Relaxed structures: LiRh2As

Hydrostatic pressure was applied to LiRh2As. The atoms and the lattice relaxed at each pressure.

LiRh2As (Fm-3m), relaxed in optB88-vdW (VASP):
{"group": "Fm-3m", "cell": {"a": 5.946}, "sites": [["As", "4b", 0, 0, 0.5], ["Li", "4a", 0, 0, 0], ["Rh", "8c", 0.25, 0.25, 0.25]]}

LiRh2As (Fm-3m), relaxed in r2SCAN (GPAW):
{"group": "Fm-3m", "cell": {"a": 5.91}, "sites": [["As", "4b", 0, 0, 0.5], ["Li", "4a", 0, 0, 0], ["Rh", "8c", 0.25, 0.25, 0.25]]}

LiRh2As (Fm-3m), at 3 GPa, relaxed in PBEsol (Quantum ESPRESSO):
{"group": "Fm-3m", "cell": {"a": 5.828}, "sites": [["As", "4b", 0, 0, 0.5], ["Li", "4a", 0, 0, 0], ["Rh", "8c", 0.25, 0.25, 0.25]]}

LiRh2As (Fm-3m), at 3 GPa, relaxed in optB88-vdW (VASP):
{"group": "Fm-3m", "cell": {"a": 5.912}, "sites": [["As", "4b", 0, 0, 0.5], ["Li", "4a", 0, 0, 0], ["Rh", "8c", 0.25, 0.25, 0.25]]}

LiRh2As (Fm-3m), at 3 GPa, relaxed in r2SCAN (GPAW):
{"group": "Fm-3m", "cell": {"a": 5.879}, "sites": [["As", "4b", 0, 0, 0.5], ["Li", "4a", 0, 0, 0], ["Rh", "8c", 0.25, 0.25, 0.25]]}

LiRh2As (Fm-3m), at 6 GPa, relaxed in PBEsol (Quantum ESPRESSO):
{"group": "Fm-3m", "cell": {"a": 5.8}, "sites": [["As", "4b", 0, 0, 0.5], ["Li", "4a", 0, 0, 0], ["Rh", "8c", 0.25, 0.25, 0.25]]}

LiRh2As (Fm-3m), at 6 GPa, relaxed in optB88-vdW (VASP):
{"group": "Fm-3m", "cell": {"a": 5.88}, "sites": [["As", "4b", 0, 0, 0.5], ["Li", "4a", 0, 0, 0], ["Rh", "8c", 0.25, 0.25, 0.25]]}

LiRh2As (Fm-3m), at 6 GPa, relaxed in r2SCAN (GPAW):
{"group": "Fm-3m", "cell": {"a": 5.849}, "sites": [["As", "4b", 0, 0, 0.5], ["Li", "4a", 0, 0, 0], ["Rh", "8c", 0.25, 0.25, 0.25]]}

LiRh2As (Fm-3m), at 12 GPa, relaxed in PBEsol (Quantum ESPRESSO):
{"group": "Fm-3m", "cell": {"a": 5.751}, "sites": [["As", "4b", 0, 0, 0.5], ["Li", "4a", 0, 0, 0], ["Rh", "8c", 0.25, 0.25, 0.25]]}

LiRh2As (Fm-3m), at 12 GPa, relaxed in optB88-vdW (VASP):
{"group": "Fm-3m", "cell": {"a": 5.824}, "sites": [["As", "4b", 0, 0, 0.5], ["Li", "4a", 0, 0, 0], ["Rh", "8c", 0.25, 0.25, 0.25]]}

LiRh2As (Fm-3m), at 12 GPa, relaxed in r2SCAN (GPAW):
{"group": "Fm-3m", "cell": {"a": 5.797}, "sites": [["As", "4b", 0, 0, 0.5], ["Li", "4a", 0, 0, 0], ["Rh", "8c", 0.25, 0.25, 0.25]]}
